Monoclinic BeZnCd4Se6 from first principles

This crystal was modelled from MgCd2S3 (Cmc21) by replacing Mg by Be, then replacing 50% of the Be by Zn in an ordered pattern, then replacing S by Se.

r2SCAN: meta-GGA DFT (our DFT code), gave the structure
G0W0@r2SCAN: many-body GW (VASP), at the r2SCAN geometry
PBEsol: plane-wave DFT (our DFT code), relaxed for itself

Computing times, on virtual CPUs of a shared AMD EPYC server
Method | k-points | One run
r2SCAN (our DFT code) | 4×4×4 | 2.1 min on 1 CPU
PBEsol (our DFT code) | 4×4×4 | 75 s on 1 CPU
r2SCAN+SOC (our DFT code) | 4×4×4 | 2.1 min on 6 CPUs
MS0 (VASP) | 4×4×4 | not given
HSE06 (our DFT code) | 3×3×3 | 2.5 min on 2 CPUs
HSE12s+SOC (our DFT code) | 3×3×3 | 6.4 min on 16 CPUs
G0W0@r2SCAN (VASP) | 2×2×2 | not given
One run is the wall time to compute the 12-atom cell from scratch, at fixed geometry with those k-points, plus any analysis of its bands, orbitals and charges, which differs between methods. Semilocal runs correct the energies, forces and stresses of HSE06 (our DFT code) and HSE12s+SOC (our DFT code) for a coarse k-mesh, and a single run's time leaves them out.

The G0W0@r2SCAN gap is rough, as its basis and k-mesh aren't fully converged.

The crystal is monoclinic (Cm). Its primitive cell in POSCAR format:
BeZnCd4Se6
1.0
6.2404 -3.6066 -0.001
6.2404 3.6066 0.001
0 0.0019 6.775
Zn Be Se Cd
1 1 6 4
Direct
0.1526 0.8474 0.0001
0.8388 0.1612 0.5042
0.1269 0.8731 0.6363
0.8533 0.1467 0.1694
0.4813 0.8341 0.1101
0.5389 0.166 0.6081
0.1659 0.5187 0.1101
0.834 0.4611 0.6081
0.4937 0.8331 0.5019
0.5147 0.167 0.9987
0.1669 0.5063 0.5019
0.833 0.4853 0.9987

Property | Method and value
Band gap (eV) | r2SCAN gives 1.57, G0W0@r2SCAN gives 2.17, PBEsol gives 1.01
Formation energy (eV/atom) | r2SCAN gives −0.792, PBEsol gives −0.612
Volume per atom (Å³) | r2SCAN gives 25.41, PBEsol gives 24.81
Mean static permittivity | r2SCAN gives 9.7
Bulk modulus (GPa) | PBEsol gives 58
Harmonic-mean electron mass (m_e) | r2SCAN gives 0.130, PBEsol gives 0.094

In r2SCAN the gap is direct; the valence edge is mainly Se p; the conduction edge is mainly Cd s and Se s.

At 0 K, r2SCAN finds no imaginary vibration at the zone centre.